Relaxed structures: Cu4Zn3

In Cu4Zn3, one Zn atom in 12 was replaced by Al, Ga or Cd. All runs used one cell of 28 atoms, in which the atoms and the lattice relaxed.

Cu4Zn3 (R-3), relaxed in r2SCAN:
{"group": "R-3", "cell": {"a": 10.884, "c": 5.033}, "sites": [["Cu", "3a", 0, 0, 0], ["Cu", "3b", 0, 0, 0.5], ["Cu", "18f", 0.047, 0.8098, 0.1654], ["Zn", "18f", 0.0468, 0.8104, 0.6679]]}

Cu4Zn3 (R-3), relaxed in PBEsol:
{"group": "R-3", "cell": {"a": 10.844, "c": 5.016}, "sites": [["Cu", "3a", 0, 0, 0], ["Cu", "3b", 0, 0, 0.5], ["Cu", "18f", 0.047, 0.8096, 0.1656], ["Zn", "18f", 0.0467, 0.8104, 0.6681]]}

Cu4Zn3 (R-3), relaxed in HISS:
{"group": "R-3", "cell": {"a": 11.015, "c": 5.095}, "sites": [["Cu", "3a", 0, 0, 0], ["Cu", "3b", 0, 0, 0.5], ["Cu", "18f", 0.0473, 0.8098, 0.1657], ["Zn", "18f", 0.0471, 0.8105, 0.6681]]}

Cu4Zn3 (R-3), relaxed in HSE06:
{"group": "R-3", "cell": {"a": 11.051, "c": 5.111}, "sites": [["Cu", "3a", 0, 0, 0], ["Cu", "3b", 0, 0, 0.5], ["Cu", "18f", 0.0471, 0.8099, 0.1654], ["Zn", "18f", 0.0469, 0.8104, 0.6679]]}

Al substituting for Zn in Cu4Zn3 (R-3), 1 in 12, relaxed in r2SCAN:
28
Lattice="0.0102 -6.3025 -3.3467 5.4404 -3.158 3.3427 -5.4485 -3.1508 3.3623" pbc="T T T"
Cu -0.005 -6.312 -0.811
Cu -5.409 -9.452 0.039
Zn 1.552 -8.107 0.007
Zn -2.327 -6.742 0.016
Zn 0.77 -4.076 0.002
Cu 3.135 -9.907 0.832
Cu -0.781 -8.541 0.846
Cu -4.674 -7.192 0.838
Cu 2.32 -5.866 0.837
Cu 1.557 -1.824 0.825
Cu -1.55 -4.503 0.853
Zn 0.786 -10.368 1.679
Al -3.14 -9.021 1.666
Zn 3.903 -7.667 1.673
Cu -0.008 -6.304 1.696
Zn -3.902 -4.942 1.688
Zn 3.13 -3.601 1.681
Zn -0.77 -2.237 1.667
Cu -1.536 -10.813 2.534
Cu 1.544 -8.103 2.507
Cu -2.342 -6.75 2.516
Cu 4.668 -5.394 2.511
Cu 0.781 -4.064 2.502
Cu -3.107 -2.706 2.508
Zn -0.788 -8.529 3.347
Zn 2.318 -5.865 3.335
Zn -1.537 -4.514 3.354
Cu 0.002 -6.304 4.209

Al substituting for Zn in Cu4Zn3 (R-3), 1 in 12, relaxed in PBEsol:
28
Lattice="0.0134 -6.2821 -3.3331 5.4158 -3.1506 3.3292 -5.4276 -3.1419 3.3563" pbc="T T T"
Cu -0.006 -6.294 -0.803
Cu -5.382 -9.424 0.048
Zn 1.547 -8.085 0.01
Zn -2.317 -6.719 0.02
Zn 0.764 -4.065 0.004
Cu 3.123 -9.879 0.831
Cu -0.778 -8.516 0.846
Cu -4.657 -7.166 0.842
Cu 2.31 -5.85 0.833
Cu 1.553 -1.825 0.823
Cu -1.545 -4.487 0.853
Zn 0.784 -10.337 1.677
Al -3.13 -8.995 1.663
Zn 3.886 -7.646 1.667
Cu -0.011 -6.286 1.695
Zn -3.886 -4.926 1.689
Zn 3.119 -3.592 1.675
Zn -0.765 -2.23 1.662
Cu -1.528 -10.781 2.531
Cu 1.537 -8.079 2.502
Cu -2.337 -6.73 2.513
Cu 4.646 -5.38 2.501
Cu 0.779 -4.052 2.495
Cu -3.091 -2.698 2.499
Zn -0.786 -8.501 3.339
Zn 2.306 -5.848 3.322
Zn -1.53 -4.504 3.344
Cu 0.002 -6.285 4.2

Al substituting for Zn in Cu4Zn3 (R-3), 1 in 12, relaxed in HISS:
28
Lattice="0.0023 -6.3728 -3.3784 5.5086 -3.1924 3.3859 -5.5143 -3.193 3.3944" pbc="T T T"
Cu 0.001 -6.375 -0.829
Cu -5.496 -9.56 0.029
Zn 1.559 -8.194 0.016
Zn -2.349 -6.823 0.015
Zn 0.781 -4.112 0.01
Cu 3.158 -10.018 0.849
Cu 1.573 -1.825 0.84
Cu -0.8 -8.65 0.864
Cu -4.725 -7.289 0.851
Cu 2.354 -5.927 0.85
Cu -1.569 -4.557 0.862
Zn 0.784 -10.495 1.706
Al -3.178 -9.122 1.692
Zn 3.948 -7.754 1.697
Cu -0.005 -6.381 1.709
Zn -3.949 -5.004 1.704
Zn 3.164 -3.639 1.704
Zn -0.783 -2.262 1.689
Cu 1.565 -8.202 2.541
Cu -2.367 -6.84 2.543
Cu 4.722 -5.457 2.548
Cu 0.787 -4.109 2.535
Cu -3.149 -2.742 2.546
Cu -1.573 -10.933 2.562
Zn -0.79 -8.64 3.391
Zn 2.344 -5.932 3.382
Zn -1.561 -4.576 3.388
Cu -0.003 -6.384 4.249

Al substituting for Zn in Cu4Zn3 (R-3), 1 in 12, relaxed in HSE06:
28
Lattice="0.0016 -6.3928 -3.389 5.5258 -3.2023 3.3976 -5.5321 -3.2041 3.4059" pbc="T T T"
Cu 0.002 -6.393 -0.831
Cu -5.515 -9.589 0.03
Zn 1.558 -8.222 0.019
Zn -2.354 -6.843 0.013
Zn 0.785 -4.123 0.012
Cu 1.575 -1.827 0.844
Cu 3.168 -10.048 0.851
Cu -0.807 -8.678 0.871
Cu -4.737 -7.315 0.855
Cu 2.357 -5.947 0.852
Cu -1.571 -4.572 0.864
Zn 0.786 -10.53 1.714
Al -3.19 -9.154 1.698
Zn 3.962 -7.776 1.702
Cu -0.006 -6.403 1.715
Zn -3.961 -5.021 1.712
Zn 3.172 -3.649 1.708
Zn -0.788 -2.267 1.696
Cu -2.373 -6.866 2.549
Cu 0.788 -4.126 2.544
Cu -1.581 -10.969 2.57
Cu 1.568 -8.227 2.55
Cu 4.737 -5.469 2.559
Cu -3.161 -2.752 2.557
Zn -0.792 -8.669 3.405
Zn 2.351 -5.952 3.393
Zn -1.565 -4.593 3.398
Cu -0.003 -6.406 4.264

Ga substituting for Zn in Cu4Zn3 (R-3), 1 in 12, relaxed in r2SCAN:
28
Lattice="0.001 -6.2983 -3.3464 5.4466 -3.1524 3.3511 -5.4527 -3.1548 3.3586" pbc="T T T"
Cu -0.001 -6.298 -0.823
Cu 5.447 -9.446 0.005
Zn 1.53 -8.11 0.028
Zn -2.318 -6.728 0
Zn 0.765 -4.053 0.021
Cu 3.122 -9.899 0.833
Cu -4.671 -7.203 0.842
Cu 2.323 -5.857 0.84
Cu -1.554 -4.5 0.846
Cu 1.553 -1.805 0.836
Cu -0.797 -8.546 0.857
Zn 0.776 -10.367 1.69
Ga -3.145 -9.019 1.669
Zn 3.902 -7.658 1.671
Cu -0.007 -6.303 1.688
Zn -3.905 -4.946 1.693
Zn 3.131 -3.595 1.68
Zn -0.776 -2.234 1.676
Cu -1.557 -10.804 2.527
Cu 1.544 -8.098 2.519
Cu -2.341 -6.762 2.51
Cu 4.667 -5.39 2.525
Cu 0.785 -4.061 2.512
Cu -3.114 -2.71 2.515
Zn 2.319 -5.861 3.343
Zn -1.533 -4.534 3.336
Zn -0.771 -8.534 3.366
Cu 0.004 -6.305 4.203

Ga substituting for Zn in Cu4Zn3 (R-3), 1 in 12, relaxed in PBEsol:
28
Lattice="0.0045 -6.2772 -3.3347 5.4234 -3.1437 3.3369 -5.4314 -3.1431 3.3504" pbc="T T T"
Cu 0.001 -6.276 -0.819
Zn 1.525 -8.084 0.03
Zn -2.306 -6.704 0.002
Zn 0.761 -4.041 0.022
Cu 3.111 -9.868 0.829
Cu -4.649 -7.176 0.844
Cu 2.315 -5.839 0.834
Cu -1.549 -4.482 0.843
Cu 1.548 -1.802 0.834
Cu -0.795 -8.52 0.855
Zn 0.774 -10.333 1.687
Ga -3.134 -8.989 1.663
Zn 3.888 -7.634 1.662
Cu -0.007 -6.282 1.683
Zn -3.889 -4.928 1.693
Zn 3.12 -3.584 1.673
Zn -0.772 -2.225 1.671
Cu -1.551 -10.766 2.518
Cu 1.54 -8.071 2.512
Cu -2.334 -6.741 2.503
Cu 4.647 -5.374 2.514
Cu 0.782 -4.048 2.504
Cu -3.099 -2.7 2.506
Zn 2.309 -5.842 3.328
Zn -1.526 -4.521 3.325
Cu -0.003 -12.559 3.354
Zn -0.767 -8.504 3.355
Cu 0.006 -6.285 4.19

Ga substituting for Zn in Cu4Zn3 (R-3), 1 in 12, relaxed in HISS:
28
Lattice="0.0093 -6.3755 -3.3933 5.5173 -3.1889 3.3805 -5.5166 -3.1778 3.3896" pbc="T T T"
Cu 0.013 -6.371 -0.848
Cu 5.52 -9.56 -0.014
Zn 1.561 -8.2 0.01
Zn -2.334 -6.804 -0.01
Zn 0.78 -4.099 0.012
Cu 3.17 -10.013 0.828
Cu -0.797 -8.642 0.85
Cu -4.718 -7.285 0.839
Cu 2.365 -5.922 0.836
Cu 1.577 -1.816 0.839
Cu -1.568 -4.552 0.851
Zn 0.796 -10.486 1.686
Ga -3.17 -9.109 1.675
Zn 3.958 -7.748 1.679
Cu 0.006 -6.371 1.693
Zn -3.947 -4.993 1.697
Zn 3.172 -3.637 1.696
Zn -0.785 -2.257 1.687
Cu -1.568 -10.913 2.536
Cu 1.574 -8.192 2.527
Cu -2.362 -6.832 2.528
Cu 4.732 -5.458 2.538
Cu 0.796 -4.099 2.53
Cu -3.153 -2.732 2.547
Zn -0.766 -8.626 3.385
Zn 2.353 -5.924 3.371
Zn -1.55 -4.576 3.369
Cu 0.005 -6.369 4.235

Ga substituting for Zn in Cu4Zn3 (R-3), 1 in 12, relaxed in HSE06:
28
Lattice="-0.0009 -6.3928 -3.3959 5.5341 -3.1986 3.4013 -5.5366 -3.201 3.403" pbc="T T T"
Cu 0.006 -6.385 -0.841
Zn 1.548 -8.228 0.029
Zn -2.347 -6.829 -0.005
Zn 0.78 -4.108 0.023
Cu 3.17 -10.044 0.843
Cu 2.36 -5.943 0.849
Cu -0.814 -8.678 0.87
Cu -4.737 -7.316 0.853
Cu -1.575 -4.569 0.855
Cu 1.576 -1.82 0.85
Zn 0.787 -10.526 1.713
Ga -3.192 -9.151 1.691
Zn 3.964 -7.769 1.694
Cu -0.003 -6.398 1.708
Zn -3.962 -5.018 1.714
Zn 3.178 -3.649 1.704
Zn -0.79 -2.264 1.7
Cu -2.373 -6.87 2.54
Cu 0.795 -4.12 2.548
Cu -1.589 -10.962 2.557
Cu 1.57 -8.221 2.555
Cu 4.744 -5.468 2.564
Cu -3.164 -2.75 2.556
Cu -0.009 -12.783 3.407
Zn -0.777 -8.667 3.414
Zn 2.356 -5.947 3.392
Zn -1.558 -4.606 3.381
Cu 0.003 -6.401 4.26

Cd substituting for Zn in Cu4Zn3 (R-3), 1 in 12, relaxed in r2SCAN:
28
Lattice="0.0431 -6.3544 -3.3771 5.4333 -3.1939 3.3386 -5.4665 -3.1633 3.4209" pbc="T T T"
Cu -0.08 -6.419 -0.78
Zn 1.639 -8.18 -0.032
Zn 0.757 -4.174 -0.017
Cu 0.041 -0.073 0.026
Zn -2.377 -6.785 0.055
Cu 3.175 -10.014 0.838
Cu -0.661 -8.54 0.809
Cu -4.762 -7.188 0.832
Cu 1.56 -1.962 0.778
Cu 2.33 -5.931 0.92
Cu -1.573 -4.545 0.882
Zn 0.816 -10.42 1.667
Cd -3.119 -9.086 1.7
Zn 3.892 -7.766 1.682
Cu -0.013 -6.319 1.726
Zn -3.936 -4.951 1.704
Zn 3.16 -3.662 1.701
Zn -0.764 -2.278 1.659
Cu 1.521 -8.145 2.501
Cu 4.67 -5.502 2.486
Cu 0.8 -4.083 2.506
Cu -3.125 -2.703 2.461
Cu -1.432 -10.97 2.601
Cu -2.337 -6.673 2.595
Zn -0.816 -8.545 3.356
Zn 2.31 -5.913 3.353
Zn -1.526 -4.474 3.406
Cu -0.016 -6.309 4.246

Cd substituting for Zn in Cu4Zn3 (R-3), 1 in 12, relaxed in PBEsol:
28
Lattice="0.0466 -6.3321 -3.3647 5.4104 -3.1834 3.3218 -5.445 -3.1497 3.4094" pbc="T T T"
Cu -0.077 -6.401 -0.777
Zn 1.639 -8.152 -0.039
Zn 0.756 -4.166 -0.019
Cu 0.045 -0.077 0.029
Zn -2.368 -6.759 0.059
Cu 3.166 -9.982 0.835
Cu -0.656 -8.505 0.802
Cu -4.744 -7.16 0.831
Cu 1.559 -1.96 0.772
Cu 2.322 -5.915 0.913
Cu -1.569 -4.526 0.879
Zn -0.757 -2.27 1.649
Zn 0.817 -10.379 1.657
Cd -3.104 -9.052 1.693
Zn 3.877 -7.744 1.674
Cu -0.016 -6.292 1.721
Zn -3.923 -4.927 1.696
Zn 3.151 -3.654 1.695
Cu 1.512 -8.113 2.486
Cu 4.652 -5.49 2.47
Cu 0.799 -4.066 2.494
Cu -3.11 -2.688 2.453
Cu -1.421 -10.929 2.59
Cu -2.333 -6.643 2.588
Zn -0.817 -8.509 3.338
Zn 2.299 -5.892 3.337
Zn -1.52 -4.451 3.394
Cu -0.018 -6.28 4.23

Cd substituting for Zn in Cu4Zn3 (R-3), 1 in 12, relaxed in HISS:
28
Lattice="0.0495 -6.4265 -3.4327 5.521 -3.225 3.3747 -5.5355 -3.1763 3.4437" pbc="T T T"
Cu -0.063 -6.471 -0.815
Zn 1.665 -8.263 -0.05
Zn -2.389 -6.851 0.026
Zn 0.774 -4.202 -0.024
Cu 0.043 -0.059 0.024
Cu 3.237 -10.113 0.817
Cu -0.664 -8.64 0.803
Cu -4.808 -7.251 0.822
Cu 1.587 -1.965 0.788
Cu 2.368 -5.986 0.911
Cu -1.587 -4.582 0.873
Zn 0.849 -10.531 1.664
Cd -3.146 -9.163 1.692
Zn 3.96 -7.834 1.681
Cu -0.003 -6.383 1.723
Zn -3.975 -4.992 1.706
Zn 3.207 -3.697 1.707
Zn -0.767 -2.29 1.678
Cu 1.561 -8.223 2.511
Cu 4.75 -5.546 2.512
Cu 0.817 -4.12 2.53
Cu -3.154 -2.723 2.485
Cu -1.445 -11.062 2.592
Cu -2.358 -6.746 2.595
Zn -0.806 -8.628 3.377
Zn 2.359 -5.964 3.379
Zn -1.541 -4.523 3.427
Cu 0.002 -6.368 4.273

Cd substituting for Zn in Cu4Zn3 (R-3), 1 in 12, relaxed in HSE06:
28
Lattice="0.0479 -6.4526 -3.4347 5.5236 -3.2418 3.3862 -5.5507 -3.2021 3.4671" pbc="T T T"
Cu -0.069 -6.507 -0.803
Zn 1.664 -8.304 -0.04
Zn -2.401 -6.883 0.045
Zn 0.775 -4.228 -0.021
Cu 0.041 -0.068 0.026
Cu 3.234 -10.162 0.838
Cu -0.673 -8.672 0.817
Cu -4.825 -7.297 0.837
Cu 1.588 -1.98 0.79
Cu 2.366 -6.019 0.923
Cu -1.591 -4.608 0.888
Zn 0.837 -10.578 1.682
Cd -3.161 -9.216 1.716
Zn 3.96 -7.876 1.697
Cu -0.009 -6.414 1.743
Zn -3.989 -5.022 1.723
Zn 3.21 -3.718 1.721
Zn -0.774 -2.304 1.685
Cu 1.553 -8.264 2.529
Cu 4.752 -5.578 2.522
Cu 0.811 -4.143 2.539
Cu -3.171 -2.738 2.501
Cu -1.454 -11.127 2.624
Cu -2.367 -6.78 2.622
Zn -0.818 -8.675 3.401
Zn 2.352 -5.997 3.397
Zn -1.55 -4.544 3.45
Cu -0.01 -6.403 4.301
